Relaxed structures from a DFT study of interstitial As in C (Fd-3m)

They can include metastable forms and reference structures, such as a clean host or a free molecule. Learned potentials proposed many of the starting structures, and made any amorphous part.

A periodic cell (AsC128, charge +2, net moment 1 μB), relaxed in HSE06:
129
Lattice="7.1195 -7.1195 0 7.1195 0 7.1195 0 -7.1195 7.1195" pbc="T T T"
C 3.137 -2.214 1.291
C 1.315 -0.433 1.284
C 6.685 -5.772 1.35
C 4.906 -3.985 1.352
C 7.574 -8.432 2.247
C 5.796 -6.657 2.244
C 4.017 -4.872 2.245
C 2.248 -3.076 2.257
C 6.684 -7.549 3.132
C 4.91 -5.764 3.129
C 8.474 -5.785 3.121
C 3.127 -3.981 3.133
C 6.69 -3.989 3.127
C 4.91 -2.191 3.121
C 1.299 -2.235 3.167
C 3.014 -0.825 3.695
C 7.548 -10.241 4.027
C 5.793 -8.442 4.018
C 4.018 -6.655 4.013
C 7.571 -6.673 4.026
C 2.235 -4.877 4.018
C 5.798 -4.874 4.014
C 4.001 -3.095 4.024
C 9.132 -8.591 4.263
C 6.668 -9.337 4.918
C 4.91 -7.546 4.897
C 3.131 -5.764 4.898
C 6.69 -5.762 4.902
C 1.338 -4.005 4.917
C 4.914 -3.981 4.903
C 8.452 -3.976 4.9
C 6.715 -2.232 4.904
C 8.375 -7.558 5.013
C 10.105 -5.646 5.049
C 3.106 -2.297 5.014
C 5.073 -0.577 5.084
C 7.568 -12.007 5.795
C 5.787 -10.229 5.793
C 4.021 -8.438 5.78
C 7.528 -8.447 5.848
C 2.238 -6.655 5.781
C 5.802 -6.655 5.782
C 4.019 -4.871 5.782
C 7.575 -4.875 5.8
C 5.804 -3.101 5.801
C 9.338 -10.268 5.851
C 11.145 -8.49 5.875
C 9.305 -6.654 5.867
C 6.681 -11.115 6.689
C 4.912 -9.33 6.669
C 8.453 -9.342 6.717
C 10.246 -7.552 6.723
C 3.134 -7.544 6.655
C 6.686 -7.547 6.688
C 1.345 -5.77 6.672
C 4.923 -5.752 6.652
C 8.45 -5.759 6.723
C 12.027 -5.774 6.713
C 3.13 -3.999 6.694
C 6.695 -3.984 6.684
C 10.249 -3.966 6.711
C 4.917 -2.234 6.728
C 8.471 -2.212 6.67
C 6.718 -0.435 6.716
C 9.352 -11.98 7.545
C 2.232 -8.441 7.533
C 5.831 -8.439 7.532
C 4.041 -6.638 7.512
C 7.569 -13.777 7.566
C 5.794 -11.997 7.587
C 4.021 -10.218 7.567
C 7.569 -10.228 7.589
C 11.139 -10.223 7.585
C 9.351 -8.445 7.596
C 12.926 -8.442 7.598
C 7.581 -6.654 7.581
C 11.136 -6.659 7.6
C 5.808 -4.87 7.561
C 9.358 -4.866 7.597
C 7.584 -3.092 7.578
C 4.995 -7.53 8.351
C 6.723 -5.756 8.442
C 3.137 -5.714 8.374
C 4.916 -3.968 8.444
C 8.468 -11.111 8.467
C 6.692 -9.327 8.465
C 10.25 -9.331 8.475
C 12.031 -7.551 8.481
C 8.47 -7.546 8.475
C 10.249 -5.762 8.481
C 8.478 -3.97 8.477
C 6.696 -2.208 8.476
C 4.143 -8.427 9.146
C 9.313 -13.706 9.175
C 11.139 -11.961 9.298
C 5.854 -6.65 9.29
C 7.575 -12.003 9.355
C 5.798 -10.215 9.356
C 9.355 -10.219 9.357
C 12.92 -10.214 9.357
C 7.583 -8.44 9.356
C 11.136 -8.44 9.363
C 9.359 -6.657 9.363
C 7.59 -4.868 9.357
C 3.13 -7.544 9.613
C 5.016 -5.668 10.077
C 10.25 -11.104 10.241
C 8.471 -9.33 10.246
C 12.029 -9.328 10.246
C 6.705 -7.545 10.242
C 10.251 -7.547 10.248
C 8.474 -5.764 10.247
C 6.695 -3.984 10.247
C 9.325 -11.972 11.138
C 12.939 -11.981 11.12
C 7.581 -10.222 11.135
C 11.135 -10.217 11.131
C 5.845 -8.471 11.149
C 9.36 -8.439 11.131
C 7.586 -6.659 11.133
As 11.214 -13.744 11.249
C 12.015 -11.11 12.022
C 10.249 -9.328 12.019
C 8.474 -7.551 12.019
C 6.695 -5.783 12.026
C 9.358 -10.216 12.91
C 7.588 -8.442 12.914
C 12.972 -13.799 12.983
C 11.117 -11.96 12.969

A periodic cell (AsC128, charge +1, net moment 2 μB), relaxed in HSE06:
129
Lattice="7.1195 -7.1195 0 7.1195 0 7.1195 0 -7.1195 7.1195" pbc="T T T"
C 6.692 -5.774 1.35
C 3.141 -2.231 1.287
C 1.329 -0.422 1.288
C 4.906 -3.988 1.351
C 7.59 -8.431 2.249
C 5.802 -6.66 2.243
C 4.019 -4.876 2.244
C 2.248 -3.087 2.25
C 6.693 -7.553 3.131
C 4.912 -5.768 3.128
C 8.491 -5.787 3.115
C 3.128 -3.986 3.131
C 6.69 -3.99 3.126
C 4.894 -2.19 3.115
C 1.313 -2.247 3.164
C 10.016 -7.792 3.734
C 7.555 -10.243 4.024
C 5.798 -8.443 4.018
C 4.02 -6.658 4.013
C 7.583 -6.682 4.023
C 2.236 -4.88 4.018
C 5.8 -4.878 4.013
C 3.996 -3.095 4.023
C 9.156 -8.638 4.265
C 6.672 -9.34 4.919
C 4.913 -7.548 4.898
C 3.131 -5.767 4.898
C 6.697 -5.768 4.9
C 1.341 -4.008 4.919
C 4.912 -3.983 4.9
C 8.452 -3.973 4.899
C 6.708 -2.23 4.9
C 8.377 -7.583 5.011
C 3.097 -2.303 5.01
C 10.117 -5.621 5.067
C 5.061 -0.566 5.069
C 7.57 -12.008 5.794
C 5.789 -10.228 5.794
C 4.021 -8.44 5.78
C 2.238 -6.657 5.781
C 5.805 -6.658 5.782
C 4.021 -4.874 5.782
C 7.576 -4.877 5.799
C 5.802 -3.102 5.799
C 9.347 -10.272 5.854
C 7.526 -8.45 5.853
C 11.143 -8.489 5.866
C 9.31 -6.655 5.865
C 6.683 -11.117 6.689
C 4.911 -9.333 6.671
C 8.454 -9.346 6.719
C 6.682 -7.551 6.693
C 10.248 -7.552 6.719
C 3.134 -7.546 6.656
C 1.347 -5.769 6.671
C 4.924 -5.756 6.653
C 8.45 -5.765 6.723
C 12.029 -5.771 6.713
C 3.129 -3.999 6.692
C 6.695 -3.986 6.683
C 10.25 -3.966 6.712
C 4.916 -2.232 6.723
C 8.471 -2.21 6.67
C 6.716 -0.431 6.712
C 9.359 -11.975 7.539
C 2.236 -8.444 7.537
C 5.823 -8.439 7.538
C 4.038 -6.64 7.513
C 7.573 -13.782 7.565
C 5.798 -11.999 7.589
C 4.016 -10.226 7.563
C 7.569 -10.229 7.592
C 11.14 -10.221 7.584
C 9.352 -8.446 7.595
C 12.928 -8.441 7.595
C 7.578 -6.657 7.583
C 11.139 -6.66 7.597
C 5.807 -4.872 7.562
C 9.357 -4.87 7.595
C 7.585 -3.094 7.577
C 4.975 -7.545 8.364
C 6.715 -5.763 8.445
C 3.134 -5.706 8.364
C 4.917 -3.966 8.445
C 8.47 -11.112 8.466
C 6.687 -9.329 8.466
C 10.251 -9.33 8.475
C 12.034 -7.551 8.479
C 8.47 -7.549 8.476
C 10.25 -5.765 8.479
C 8.476 -3.977 8.476
C 6.702 -2.205 8.476
C 4.102 -8.46 9.149
C 9.337 -13.696 9.153
C 11.143 -11.957 9.3
C 5.841 -6.653 9.299
C 7.581 -12.005 9.358
C 5.793 -10.217 9.358
C 9.356 -10.219 9.357
C 12.925 -10.212 9.356
C 7.579 -8.442 9.357
C 11.139 -8.439 9.362
C 9.359 -6.658 9.362
C 7.587 -4.873 9.356
C 3.184 -7.497 9.629
C 5.02 -5.659 10.094
C 10.253 -11.1 10.242
C 8.47 -9.329 10.245
C 12.033 -9.328 10.246
C 6.699 -7.547 10.243
C 10.251 -7.548 10.246
C 8.472 -5.767 10.246
C 6.699 -3.982 10.251
C 9.33 -11.967 11.144
C 12.943 -11.974 11.118
C 7.579 -10.221 11.135
C 11.138 -10.216 11.132
C 5.832 -8.469 11.146
C 9.359 -8.439 11.132
C 7.582 -6.66 11.132
As 11.18 -13.739 11.234
C 12.019 -11.107 12.026
C 10.249 -9.328 12.019
C 8.471 -7.55 12.019
C 6.693 -5.78 12.027
C 9.357 -10.215 12.911
C 7.584 -8.442 12.912
C 12.966 -13.8 12.976
C 11.118 -11.951 12.976

A periodic cell (AsC128, net moment 1 μB), relaxed in HSE06:
129
Lattice="7.1195 -7.1195 0 7.1195 0 7.1195 0 -7.1195 7.1195" pbc="T T T"
C 0.479 -0.425 0.356
C 4.845 -3.949 1.333
C 3.152 -2.28 1.334
C 1.385 -0.784 1.37
C 6.412 -5.499 1.541
C 5.75 -6.656 2.24
C 3.987 -4.888 2.228
C 2.226 -3.142 2.232
C 7.565 -8.57 2.284
C 6.687 -7.566 3.098
C 4.868 -5.785 3.135
C 8.428 -5.774 3.122
C 3.111 -4.011 3.117
C 1.331 -2.271 3.146
C 4.884 -2.206 3.118
C 3.111 -0.451 3.109
C 6.653 -3.932 3.171
C 7.559 -10.231 4.001
C 9.336 -8.455 3.999
C 5.779 -8.448 3.995
C 3.996 -6.667 4.008
C 7.555 -6.674 4
C 2.22 -4.889 3.998
C 5.772 -4.884 4.016
C 3.998 -3.109 4.003
C 6.671 -9.332 4.886
C 4.888 -7.562 4.891
C 8.451 -7.559 4.888
C 3.127 -5.783 4.881
C 6.667 -5.786 4.892
C 10.235 -5.79 4.891
C 4.889 -4.008 4.894
C 8.451 -4.021 4.886
C 1.331 -3.948 4.851
C 6.67 -2.27 4.86
C 3.115 -2.205 4.886
C 4.898 -0.443 4.902
C 7.58 -11.914 5.71
C 5.773 -10.21 5.778
C 9.352 -10.194 5.769
C 11.12 -8.454 5.785
C 3.992 -8.449 5.784
C 7.558 -8.441 5.778
C 2.229 -6.654 5.774
C 5.776 -6.674 5.781
C 9.341 -6.675 5.78
C 4.012 -4.883 5.779
C 7.558 -4.907 5.78
C 5.774 -3.136 5.779
C 1.545 -5.487 6.448
C 6.583 -0.703 6.597
C 6.663 -11.073 6.668
C 4.885 -9.333 6.673
C 8.456 -9.316 6.668
C 3.1 -7.572 6.691
C 6.669 -7.557 6.672
C 10.235 -7.558 6.672
C 4.891 -5.787 6.671
C 8.452 -5.791 6.672
C 12.02 -5.784 6.692
C 6.668 -4.026 6.671
C 10.239 -4.023 6.672
C 3.176 -3.927 6.66
C 4.862 -2.262 6.676
C 8.469 -2.304 6.651
C 9.455 -11.874 7.512
C 5.695 -11.915 7.584
C 3.998 -10.236 7.565
C 7.558 -10.189 7.563
C 11.132 -10.219 7.563
C 2.292 -8.588 7.571
C 12.833 -8.549 7.552
C 5.775 -8.441 7.563
C 9.344 -8.439 7.565
C 3.999 -6.676 7.561
C 7.559 -6.674 7.564
C 11.123 -6.675 7.567
C 5.777 -4.906 7.564
C 9.342 -4.908 7.564
C 7.558 -3.156 7.562
As 7.758 -13.142 7.781
C 12.016 -7.568 8.44
C 3.124 -5.77 8.432
C 8.464 -11.038 8.463
C 6.665 -9.317 8.459
C 10.241 -9.325 8.456
C 4.888 -7.56 8.455
C 8.452 -7.557 8.457
C 6.669 -5.791 8.457
C 10.231 -5.788 8.457
C 4.887 -4.017 8.455
C 8.452 -4.027 8.457
C 6.649 -2.292 8.469
C 9.314 -13.813 9.31
C 11.118 -12.019 9.345
C 3.999 -8.458 9.34
C 11.125 -8.445 9.346
C 5.777 -6.675 9.348
C 9.341 -6.674 9.348
C 7.559 -4.907 9.349
C 12.889 -10.269 9.352
C 5.764 -10.196 9.354
C 9.35 -10.197 9.356
C 7.559 -8.44 9.35
C 7.506 -11.884 9.452
C 10.23 -11.122 10.233
C 8.451 -9.326 10.245
C 12.012 -9.349 10.232
C 6.669 -7.559 10.241
C 10.231 -7.561 10.24
C 4.891 -5.788 10.24
C 8.451 -5.788 10.238
C 6.67 -4.02 10.243
C 11.12 -13.801 11.123
C 9.339 -12.021 11.119
C 12.902 -12.024 11.136
C 7.556 -10.225 11.132
C 11.12 -10.235 11.125
C 5.78 -8.456 11.125
C 9.337 -8.446 11.136
C 7.561 -6.676 11.133
C 12.013 -11.125 12.017
C 10.229 -9.35 12.016
C 8.431 -7.569 12.028
C 6.691 -5.786 12.03
C 7.537 -8.559 12.838
C 12.927 -13.82 12.934
C 11.128 -12.026 12.904
C 9.347 -10.275 12.89

A periodic cell (AsC128, charge -3), relaxed in HSE06:
129
Lattice="7.1195 -7.1195 0 7.1195 0 7.1195 0 -7.1195 7.1195" pbc="T T T"
C 4.901 -4.007 1.312
C 3.092 -2.276 1.286
C 1.317 -0.453 1.329
C 6.708 -5.774 1.357
C 7.541 -8.474 2.225
C 5.8 -6.669 2.225
C 4.014 -4.895 2.205
C 2.193 -3.14 2.219
C 2.931 -0.67 2.906
C 6.68 -7.561 3.119
C 4.904 -5.782 3.106
C 8.477 -5.792 3.125
C 3.112 -4.023 3.099
C 6.686 -4.007 3.107
C 1.284 -2.269 3.12
C 4.895 -2.297 3.052
C 7.548 -10.243 4.024
C 9.279 -8.516 3.962
C 5.79 -8.44 4.012
C 4.013 -6.665 4
C 7.578 -6.665 4.006
C 2.233 -4.892 4.006
C 5.791 -4.895 3.999
C 3.998 -3.145 3.982
C 4.654 -0.729 4.565
C 6.689 -9.312 4.918
C 4.899 -7.552 4.896
C 8.491 -7.532 4.879
C 3.123 -5.782 4.894
C 6.682 -5.777 4.894
C 1.377 -3.982 4.918
C 4.896 -4.011 4.886
C 8.428 -3.967 4.894
C 3.086 -2.261 4.878
C 6.665 -2.223 4.881
C 10.162 -5.488 5.077
C 11.088 -8.491 5.723
C 9.358 -10.23 5.782
C 4.001 -8.433 5.79
C 7.595 -8.421 5.784
C 2.236 -6.665 5.793
C 5.791 -6.666 5.784
C 9.373 -6.601 5.801
C 4.012 -4.894 5.784
C 7.555 -4.878 5.787
C 5.779 -3.114 5.776
C 7.702 -11.953 5.861
C 5.796 -10.144 5.862
C 10.275 -7.531 6.634
C 6.717 -11.08 6.716
C 4.897 -9.303 6.705
C 8.481 -9.322 6.677
C 3.111 -7.561 6.67
C 6.689 -7.552 6.674
C 1.397 -5.767 6.717
C 4.895 -5.787 6.675
C 8.451 -5.765 6.69
C 3.13 -4.002 6.682
C 6.66 -4.004 6.68
C 10.139 -3.852 6.736
C 4.894 -2.22 6.651
C 8.405 -2.193 6.666
C 6.775 -0.471 6.718
C 12.246 -5.863 6.751
C 11.198 -6.665 7.522
C 7.605 -13.815 7.597
C 5.822 -11.994 7.593
C 9.371 -12.015 7.584
C 3.98 -10.21 7.566
C 7.594 -10.206 7.587
C 11.135 -10.236 7.569
C 2.2 -8.46 7.551
C 5.788 -8.452 7.554
C 12.913 -8.462 7.559
C 9.371 -8.43 7.553
C 4.001 -6.686 7.552
C 7.566 -6.659 7.57
C 5.776 -4.903 7.576
C 9.318 -4.86 7.585
C 7.537 -3.114 7.575
C 4.895 -7.612 8.404
C 8.47 -7.551 8.448
C 12.03 -7.566 8.449
C 3.097 -5.8 8.448
C 10.264 -5.767 8.415
C 8.483 -11.115 8.472
C 6.688 -9.334 8.458
C 10.252 -9.333 8.452
C 6.658 -5.805 8.464
C 4.885 -4.037 8.483
C 8.409 -4.019 8.482
C 6.647 -2.248 8.47
C 3.943 -8.56 9.244
C 9.294 -13.843 9.304
C 5.786 -10.263 9.311
C 11.138 -8.442 9.34
C 5.767 -6.739 9.286
C 9.363 -6.658 9.326
C 11.095 -12.081 9.355
C 7.594 -12.016 9.361
C 12.88 -10.263 9.384
C 9.37 -10.225 9.357
C 7.577 -8.441 9.351
C 7.519 -4.913 9.384
C 4.667 -6.126 10.028
C 8.465 -9.333 10.239
C 12.012 -9.327 10.241
C 6.666 -7.565 10.237
C 10.244 -7.55 10.225
C 8.461 -5.784 10.238
C 10.258 -11.131 10.258
C 6.631 -4.031 10.319
C 3.89 -7.141 10.684
C 9.339 -11.982 11.133
C 7.555 -10.221 11.124
C 11.139 -10.192 11.145
C 5.776 -8.539 11.06
C 9.347 -8.43 11.125
C 7.583 -6.645 11.152
C 13.057 -11.819 11.494
As 11.888 -13.214 11.897
C 10.217 -9.306 12.022
C 8.458 -7.551 12.017
C 11.999 -10.945 12.155
C 6.883 -5.7 12.177
C 10.876 -11.616 12.912
C 9.273 -10.154 12.931
C 7.559 -8.45 12.904
C 13.269 -13.668 13.128

A periodic cell (AsC128, charge -1), relaxed in HSE06:
129
Lattice="7.1195 -7.1195 0 7.1195 0 7.1195 0 -7.1195 7.1195" pbc="T T T"
C 0.49 -0.42 0.356
C 4.85 -3.951 1.33
C 3.153 -2.283 1.337
C 1.37 -0.836 1.371
C 6.414 -5.505 1.524
C 5.755 -6.65 2.234
C 3.991 -4.888 2.227
C 2.229 -3.144 2.234
C 7.563 -8.589 2.283
C 6.688 -7.565 3.094
C 4.87 -5.786 3.133
C 8.428 -5.76 3.13
C 3.112 -4.013 3.117
C 1.332 -2.274 3.149
C 4.885 -2.206 3.116
C 3.128 -0.458 3.126
C 6.647 -3.927 3.174
C 7.562 -10.23 4
C 9.344 -8.452 3.998
C 5.78 -8.444 3.994
C 3.995 -6.665 4.007
C 7.559 -6.672 3.998
C 2.22 -4.887 3.997
C 5.77 -4.883 4.016
C 3.998 -3.109 4.003
C 1.325 -3.946 4.849
C 6.67 -9.33 4.885
C 4.886 -7.561 4.891
C 8.454 -7.558 4.885
C 3.123 -5.784 4.88
C 6.666 -5.788 4.891
C 10.239 -5.791 4.892
C 4.889 -4.009 4.894
C 8.454 -4.022 4.887
C 6.672 -2.269 4.861
C 3.113 -2.204 4.887
C 4.906 -0.44 4.908
C 7.578 -11.913 5.705
C 5.773 -10.208 5.779
C 9.351 -10.192 5.766
C 11.124 -8.453 5.786
C 3.987 -8.446 5.787
C 7.559 -8.439 5.777
C 5.774 -6.672 5.78
C 9.343 -6.675 5.78
C 2.217 -6.647 5.773
C 4.01 -4.882 5.777
C 7.558 -4.908 5.779
C 5.774 -3.136 5.779
C 1.517 -5.488 6.43
C 8.47 -2.311 6.648
C 6.597 -0.692 6.602
C 6.663 -11.072 6.666
C 4.883 -9.331 6.674
C 8.456 -9.316 6.667
C 3.089 -7.57 6.695
C 6.667 -7.558 6.671
C 10.237 -7.558 6.673
C 4.887 -5.788 6.671
C 8.453 -5.792 6.671
C 12.025 -5.783 6.693
C 6.667 -4.029 6.671
C 10.241 -4.024 6.672
C 3.175 -3.924 6.653
C 4.866 -2.26 6.677
C 9.453 -11.871 7.499
C 5.7 -11.921 7.583
C 3.999 -10.236 7.567
C 7.559 -10.19 7.564
C 11.133 -10.219 7.561
C 2.284 -8.605 7.576
C 12.839 -8.543 7.552
C 5.772 -8.44 7.564
C 9.345 -8.439 7.564
C 3.993 -6.674 7.565
C 7.558 -6.674 7.564
C 11.126 -6.674 7.566
C 5.774 -4.907 7.564
C 9.343 -4.909 7.564
C 7.557 -3.16 7.561
As 7.837 -13.149 7.851
C 12.02 -7.566 8.44
C 3.128 -5.76 8.43
C 8.464 -11.038 8.466
C 6.664 -9.318 8.459
C 10.242 -9.325 8.455
C 4.883 -7.559 8.457
C 8.453 -7.558 8.457
C 6.667 -5.791 8.457
C 10.233 -5.788 8.456
C 4.885 -4.018 8.457
C 8.453 -4.029 8.457
C 6.645 -2.298 8.471
C 9.242 -13.77 9.246
C 11.119 -12.021 9.345
C 3.997 -8.456 9.348
C 11.127 -8.444 9.345
C 5.775 -6.676 9.348
C 9.341 -6.673 9.348
C 7.558 -4.908 9.348
C 12.886 -10.271 9.35
C 5.763 -10.197 9.356
C 9.349 -10.196 9.356
C 7.559 -8.44 9.35
C 7.495 -11.881 9.455
C 10.23 -11.122 10.235
C 8.451 -9.327 10.245
C 12.012 -9.348 10.232
C 6.669 -7.559 10.241
C 10.232 -7.56 10.239
C 4.89 -5.789 10.241
C 8.451 -5.788 10.238
C 6.669 -4.02 10.242
C 11.124 -13.807 11.127
C 9.34 -12.022 11.125
C 12.901 -12.025 11.135
C 7.554 -10.226 11.133
C 11.119 -10.234 11.125
C 5.781 -8.456 11.127
C 9.336 -8.445 11.136
C 7.559 -6.675 11.132
C 12.014 -11.124 12.017
C 10.228 -9.349 12.016
C 8.431 -7.568 12.027
C 6.691 -5.782 12.028
C 7.538 -8.556 12.84
C 12.936 -13.817 12.941
C 11.131 -12.028 12.905
C 9.346 -10.278 12.89

A periodic cell (AsC128, charge +3), relaxed in HSE06:
129
Lattice="7.1195 -7.1195 0 7.1195 0 7.1195 0 -7.1195 7.1195" pbc="T T T"
C 3.12 -2.235 1.288
C 1.325 -0.448 1.289
C 6.69 -5.772 1.354
C 4.909 -3.989 1.354
C 5.799 -6.659 2.245
C 4.02 -4.877 2.245
C 7.578 -8.437 2.252
C 2.243 -3.094 2.255
C 6.687 -7.551 3.133
C 4.912 -5.767 3.13
C 8.475 -5.773 3.129
C 3.129 -3.989 3.133
C 6.693 -3.989 3.129
C 4.914 -2.204 3.126
C 1.294 -2.261 3.16
C 10.004 -7.81 3.677
C 7.542 -10.253 4.028
C 5.794 -8.443 4.018
C 4.02 -6.658 4.013
C 7.573 -6.672 4.025
C 2.236 -4.882 4.018
C 5.801 -4.877 4.013
C 4.01 -3.101 4.021
C 9.146 -8.621 4.235
C 6.668 -9.34 4.916
C 4.912 -7.547 4.898
C 3.133 -5.767 4.898
C 6.691 -5.763 4.904
C 1.339 -4.008 4.914
C 4.918 -3.987 4.903
C 8.45 -3.969 4.905
C 6.715 -2.231 4.907
C 8.378 -7.548 5.015
C 3.142 -2.292 5.006
C 10.091 -5.62 5.073
C 5.066 -0.591 5.079
C 7.568 -12.007 5.796
C 9.339 -10.257 5.838
C 5.789 -10.23 5.795
C 7.532 -8.454 5.844
C 4.022 -8.439 5.781
C 2.239 -6.656 5.781
C 5.804 -6.656 5.782
C 4.022 -4.873 5.781
C 7.575 -4.874 5.8
C 5.806 -3.105 5.801
C 11.149 -8.491 5.874
C 9.305 -6.651 5.873
C 6.683 -11.116 6.69
C 4.911 -9.331 6.671
C 8.457 -9.339 6.713
C 10.247 -7.552 6.723
C 3.135 -7.544 6.656
C 6.686 -7.544 6.688
C 1.349 -5.768 6.671
C 4.925 -5.754 6.652
C 8.446 -5.758 6.728
C 12.026 -5.773 6.716
C 3.139 -3.991 6.686
C 6.697 -3.985 6.686
C 10.243 -3.962 6.718
C 4.924 -2.236 6.729
C 8.469 -2.214 6.67
C 6.719 -0.442 6.718
C 9.351 -11.971 7.537
C 2.234 -8.447 7.532
C 5.829 -8.444 7.535
C 4.041 -6.638 7.514
C 7.576 -13.771 7.57
C 5.798 -11.999 7.588
C 4.025 -10.222 7.569
C 7.571 -10.227 7.587
C 11.141 -10.219 7.584
C 9.352 -8.445 7.596
C 12.928 -8.443 7.601
C 7.579 -6.657 7.583
C 11.137 -6.66 7.601
C 5.808 -4.871 7.56
C 9.357 -4.87 7.6
C 7.584 -3.095 7.579
C 4.988 -7.533 8.358
C 6.719 -5.759 8.442
C 3.149 -5.697 8.364
C 4.922 -3.963 8.441
C 8.47 -11.108 8.465
C 6.693 -9.329 8.465
C 10.252 -9.33 8.475
C 12.033 -7.551 8.482
C 8.47 -7.547 8.476
C 10.249 -5.766 8.483
C 8.473 -3.979 8.477
C 6.699 -2.209 8.476
C 9.342 -13.673 9.181
C 4.137 -8.456 9.166
C 11.141 -11.95 9.294
C 5.85 -6.657 9.291
C 7.578 -11.999 9.355
C 5.802 -10.221 9.355
C 9.355 -10.216 9.355
C 12.921 -10.212 9.357
C 7.583 -8.442 9.356
C 11.138 -8.439 9.363
C 9.359 -6.659 9.363
C 7.587 -4.875 9.357
C 3.114 -7.581 9.57
C 5.01 -5.671 10.062
C 10.251 -11.098 10.241
C 8.472 -9.328 10.246
C 12.029 -9.328 10.247
C 6.704 -7.548 10.243
C 10.252 -7.548 10.248
C 8.473 -5.768 10.247
C 6.689 -3.99 10.243
C 9.323 -11.959 11.143
C 12.934 -11.984 11.122
C 7.581 -10.219 11.136
C 11.135 -10.214 11.133
C 5.843 -8.476 11.145
C 9.36 -8.438 11.132
C 7.585 -6.661 11.133
As 11.213 -13.707 11.273
C 12.014 -11.107 12.025
C 10.249 -9.326 12.02
C 8.475 -7.551 12.02
C 6.694 -5.784 12.025
C 9.358 -10.212 12.913
C 7.589 -8.442 12.913
C 12.969 -13.797 12.981
C 11.118 -11.947 12.981

A periodic cell (AsC128, charge -2, net moment 1 μB), relaxed in HSE06:
129
Lattice="7.1195 -7.1195 0 7.1195 0 7.1195 0 -7.1195 7.1195" pbc="T T T"
C 0.392 -0.324 0.385
C 4.838 -3.95 1.348
C 3.139 -2.256 1.342
C 1.338 -0.72 1.344
C 6.395 -5.501 1.622
C 3.985 -4.89 2.236
C 2.226 -3.132 2.232
C 7.573 -8.552 2.278
C 5.749 -6.664 2.257
C 6.684 -7.574 3.107
C 4.863 -5.794 3.146
C 8.383 -5.742 3.106
C 3.113 -4.009 3.116
C 1.339 -2.256 3.141
C 4.891 -2.211 3.119
C 6.618 -3.917 3.207
C 3.187 -0.506 3.186
C 7.57 -10.228 3.994
C 5.782 -8.458 4.001
C 9.368 -8.45 4
C 4.001 -6.676 4.005
C 7.56 -6.679 3.995
C 2.231 -4.889 3.989
C 5.759 -4.883 4.035
C 4.002 -3.109 4.006
C 1.344 -3.948 4.84
C 6.675 -9.342 4.89
C 4.891 -7.572 4.894
C 8.461 -7.563 4.883
C 3.144 -5.793 4.865
C 6.667 -5.792 4.896
C 10.239 -5.801 4.889
C 4.896 -4.011 4.897
C 8.453 -4.026 4.889
C 6.678 -2.263 4.874
C 3.115 -2.21 4.893
C 4.916 -0.434 4.92
C 7.62 -11.926 5.7
C 5.777 -10.226 5.783
C 9.367 -10.197 5.76
C 3.996 -8.459 5.788
C 11.129 -8.456 5.79
C 7.566 -8.448 5.778
C 2.254 -6.663 5.754
C 5.78 -6.681 5.785
C 9.345 -6.681 5.78
C 4.034 -4.882 5.761
C 7.56 -4.912 5.784
C 5.779 -3.136 5.784
C 1.627 -5.5 6.397
C 3.209 -3.918 6.622
C 6.587 -0.684 6.593
C 6.678 -11.099 6.681
C 4.888 -9.342 6.678
C 8.46 -9.331 6.668
C 3.105 -7.575 6.687
C 6.672 -7.568 6.674
C 10.239 -7.565 6.676
C 4.895 -5.794 6.67
C 8.455 -5.796 6.674
C 12.03 -5.789 6.708
C 6.671 -4.028 6.675
C 10.24 -4.023 6.677
C 4.871 -2.262 6.681
C 8.467 -2.289 6.66
C 9.534 -11.877 7.416
C 12.842 -8.545 7.547
C 5.696 -11.927 7.622
C 3.989 -10.229 7.576
C 7.555 -10.205 7.566
C 11.142 -10.223 7.556
C 2.272 -8.554 7.58
C 9.346 -8.452 7.565
C 5.773 -8.448 7.57
C 3.993 -6.683 7.566
C 7.561 -6.682 7.566
C 11.127 -6.681 7.571
C 5.779 -4.912 7.566
C 9.344 -4.91 7.567
C 7.56 -3.154 7.566
As 7.77 -13.01 7.769
C 12.02 -7.574 8.444
C 3.109 -5.746 8.387
C 8.424 -11.077 8.451
C 6.663 -9.329 8.463
C 10.237 -9.345 8.452
C 4.882 -7.565 8.463
C 8.454 -7.568 8.457
C 6.671 -5.796 8.459
C 10.233 -5.792 8.46
C 4.886 -4.025 8.457
C 8.455 -4.026 8.459
C 6.655 -2.288 8.471
C 9.013 -13.568 9.019
C 11.106 -12.036 9.341
C 9.339 -10.228 9.347
C 11.125 -8.46 9.344
C 9.343 -6.682 9.347
C 7.562 -4.91 9.348
C 12.892 -10.272 9.35
C 5.755 -10.197 9.372
C 3.998 -8.453 9.372
C 7.559 -8.451 9.351
C 5.776 -6.681 9.35
C 7.422 -11.867 9.523
C 10.225 -11.137 10.229
C 12.012 -9.359 10.234
C 8.449 -9.344 10.242
C 6.673 -7.564 10.243
C 10.234 -7.572 10.238
C 4.887 -5.8 10.243
C 8.457 -5.792 10.236
C 6.674 -4.022 10.243
C 11.129 -13.828 11.133
C 9.336 -12.035 11.111
C 12.907 -12.032 11.136
C 7.55 -10.224 11.147
C 11.119 -10.249 11.124
C 5.785 -8.456 11.134
C 9.338 -8.459 11.131
C 7.567 -6.681 11.132
C 12.017 -11.134 12.021
C 10.231 -9.359 12.016
C 8.442 -7.574 12.024
C 6.706 -5.788 12.033
C 7.541 -8.547 12.848
C 12.939 -13.821 12.944
C 11.131 -12.032 12.911
C 9.345 -10.273 12.897
